Relaxed structures: Rh2CuAl

In Rh2CuAl, one Cu atom in 8 was replaced by Mn, Zn or Pt. All runs used one cell of 32 atoms, in which the atoms and the lattice relaxed.

Rh2CuAl (Fm-3m), relaxed in HSE06:
{"group": "Fm-3m", "cell": {"a": 5.915}, "sites": [["Al", "4b", 0, 0, 0.5], ["Cu", "4a", 0, 0, 0], ["Rh", "8c", 0.25, 0.25, 0.25]]}

Mn substituting for Cu in Rh2CuAl (Fm-3m), 1 in 8, spin-polarized, relaxed in r2SCAN:
{"group": "Fm-3m", "cell": {"a": 11.857}, "sites": [["Al", "8c", 0.25, 0.25, 0.25], ["Al", "24e", 0, 0, 0.251], ["Cu", "4b", 0, 0, 0.5], ["Cu", "24d", 0, 0.25, 0.25], ["Mn", "4a", 0, 0, 0], ["Rh", "32f", 0.1252, 0.1252, 0.3748], ["Rh", "32f", 0.1253, 0.1253, 0.1253]]}

Mn substituting for Cu in Rh2CuAl (Fm-3m), 1 in 8, spin-polarized, relaxed in PBEsol:
{"group": "Fm-3m", "cell": {"a": 11.81}, "sites": [["Al", "8c", 0.25, 0.25, 0.25], ["Al", "24e", 0, 0, 0.2515], ["Cu", "4b", 0, 0, 0.5], ["Cu", "24d", 0, 0.25, 0.25], ["Mn", "4a", 0, 0, 0], ["Rh", "32f", 0.1242, 0.1242, 0.1242], ["Rh", "32f", 0.1255, 0.1255, 0.3745]]}

Mn substituting for Cu in Rh2CuAl (Fm-3m), 1 in 8, spin-polarized, relaxed in HSE06:
{"group": "Fm-3m", "cell": {"a": 11.855}, "sites": [["Al", "8c", 0.25, 0.25, 0.25], ["Al", "24e", 0, 0, 0.2513], ["Cu", "4b", 0, 0, 0.5], ["Cu", "24d", 0, 0.25, 0.25], ["Mn", "4a", 0, 0, 0], ["Rh", "32f", 0.1251, 0.1251, 0.3749], ["Rh", "32f", 0.1256, 0.1256, 0.1256]]}

Zn substituting for Cu in Rh2CuAl (Fm-3m), 1 in 8, relaxed in r2SCAN:
{"group": "Fm-3m", "cell": {"a": 11.846}, "sites": [["Al", "8c", 0.25, 0.25, 0.25], ["Al", "24e", 0, 0, 0.2511], ["Cu", "4b", 0, 0, 0.5], ["Cu", "24d", 0, 0.25, 0.25], ["Rh", "32f", 0.1251, 0.1251, 0.3749], ["Rh", "32f", 0.1251, 0.1251, 0.1251], ["Zn", "4a", 0, 0, 0]]}

Zn substituting for Cu in Rh2CuAl (Fm-3m), 1 in 8, relaxed in PBEsol:
{"group": "Fm-3m", "cell": {"a": 11.81}, "sites": [["Al", "8c", 0.25, 0.25, 0.25], ["Al", "24e", 0, 0, 0.2511], ["Cu", "4b", 0, 0, 0.5], ["Cu", "24d", 0, 0.25, 0.25], ["Rh", "32f", 0.1251, 0.1251, 0.3749], ["Rh", "32f", 0.1252, 0.1252, 0.1252], ["Zn", "4a", 0, 0, 0]]}

Zn substituting for Cu in Rh2CuAl (Fm-3m), 1 in 8, relaxed in HSE06:
{"group": "Fm-3m", "cell": {"a": 11.837}, "sites": [["Al", "8c", 0.25, 0.25, 0.25], ["Al", "24e", 0, 0, 0.2515], ["Cu", "4b", 0, 0, 0.5], ["Cu", "24d", 0, 0.25, 0.25], ["Rh", "32f", 0.1248, 0.1248, 0.1248], ["Rh", "32f", 0.1253, 0.1253, 0.3747], ["Zn", "4a", 0, 0, 0]]}

Pt substituting for Cu in Rh2CuAl (Fm-3m), 1 in 8, relaxed in r2SCAN:
{"group": "Fm-3m", "cell": {"a": 11.889}, "sites": [["Al", "8c", 0.25, 0.25, 0.25], ["Al", "24e", 0, 0, 0.2509], ["Cu", "4b", 0, 0, 0.5], ["Cu", "24d", 0, 0.25, 0.25], ["Pt", "4a", 0, 0, 0], ["Rh", "32f", 0.1252, 0.1252, 0.3748], ["Rh", "32f", 0.1266, 0.1266, 0.1266]]}

Pt substituting for Cu in Rh2CuAl (Fm-3m), 1 in 8, relaxed in PBEsol:
{"group": "Fm-3m", "cell": {"a": 11.851}, "sites": [["Al", "8c", 0.25, 0.25, 0.25], ["Al", "24e", 0, 0, 0.2507], ["Cu", "4b", 0, 0, 0.5], ["Cu", "24d", 0, 0.25, 0.25], ["Pt", "4a", 0, 0, 0], ["Rh", "32f", 0.1252, 0.1252, 0.3748], ["Rh", "32f", 0.1265, 0.1265, 0.1265]]}

Pt substituting for Cu in Rh2CuAl (Fm-3m), 1 in 8, relaxed in HSE06:
{"group": "Fm-3m", "cell": {"a": 11.876}, "sites": [["Al", "8c", 0.25, 0.25, 0.25], ["Al", "24e", 0, 0, 0.2516], ["Cu", "4b", 0, 0, 0.5], ["Cu", "24d", 0, 0.25, 0.25], ["Pt", "4a", 0, 0, 0], ["Rh", "32f", 0.1254, 0.1254, 0.3746], ["Rh", "32f", 0.1259, 0.1259, 0.1259]]}
